Relaxed structures: Y3ScIn4Al4N12

In Y3ScIn4Al4N12, one N atom in 12 (site 4 of 6) was replaced by C, O or S. All runs used one cell of 24 atoms, in which the atoms and the lattice relaxed.

C substituting for N (site 4 of 6) in Y3ScIn4Al4N12 (P3m1), 1 in 12, spin-polarized, relaxed in PBEsol:
{"group": "P3m1", "cell": {"a": 6.432, "c": 7.776}, "sites": [["Al", "1c", "2/3", "1/3", 0.9895], ["Al", "3d", 0.1636, 0.3271, 0.9997], ["C", "1c", "2/3", "1/3", 0.5124], ["In", "1b", "1/3", "2/3", 0.6764], ["In", "3d", 0.332, 0.166, 0.6724], ["N", "1a", 0, 0, 0.8526], ["N", "1b", "1/3", "2/3", 0.144], ["N", "3d", 0.003, 0.5015, 0.8659], ["N", "3d", 0.1627, 0.3254, 0.4979], ["N", "3d", 0.3185, 0.1592, 0.1447], ["Sc", "1a", 0, 0, 0.3251], ["Y", "3d", 0.0011, 0.5006, 0.3194]]}

O substituting for N (site 4 of 6) in Y3ScIn4Al4N12 (P3m1), 1 in 12, relaxed in PBEsol:
{"group": "P3m1", "cell": {"a": 6.372, "c": 7.821}, "sites": [["Al", "1c", "2/3", "1/3", 0.9949], ["Al", "3d", 0.1633, 0.3266, 0.0035], ["In", "1b", "1/3", "2/3", 0.6758], ["In", "3d", 0.3252, 0.1626, 0.6803], ["N", "1a", 0, 0, 0.8616], ["N", "1b", "1/3", "2/3", 0.134], ["N", "3d", 0.1626, 0.3252, 0.5029], ["N", "3d", 0.3233, 0.1616, 0.1415], ["N", "3d", 0.5028, 0.0055, 0.8546], ["O", "1c", "2/3", "1/3", 0.4997], ["Sc", "1a", 0, 0, 0.3252], ["Y", "3d", 0.0017, 0.5008, 0.3203]]}

S substituting for N (site 4 of 6) in Y3ScIn4Al4N12 (P3m1), 1 in 12, relaxed in PBEsol:
{"group": "P3m1", "cell": {"a": 6.46, "c": 7.978}, "sites": [["Al", "1c", "2/3", "1/3", 0.9906], ["Al", "3d", 0.1645, 0.3289, 0.003], ["In", "1b", "1/3", "2/3", 0.667], ["In", "3d", 0.3121, 0.1561, 0.69], ["N", "1a", 0, 0, 0.8663], ["N", "1b", "1/3", "2/3", 0.1292], ["N", "3d", 0.1626, 0.3252, 0.5003], ["N", "3d", 0.3213, 0.1606, 0.1398], ["N", "3d", 0.501, 0.002, 0.8594], ["S", "1c", "2/3", "1/3", 0.5128], ["Sc", "1a", 0, 0, 0.3378], ["Y", "3d", 0.0112, 0.5056, 0.3062]]}
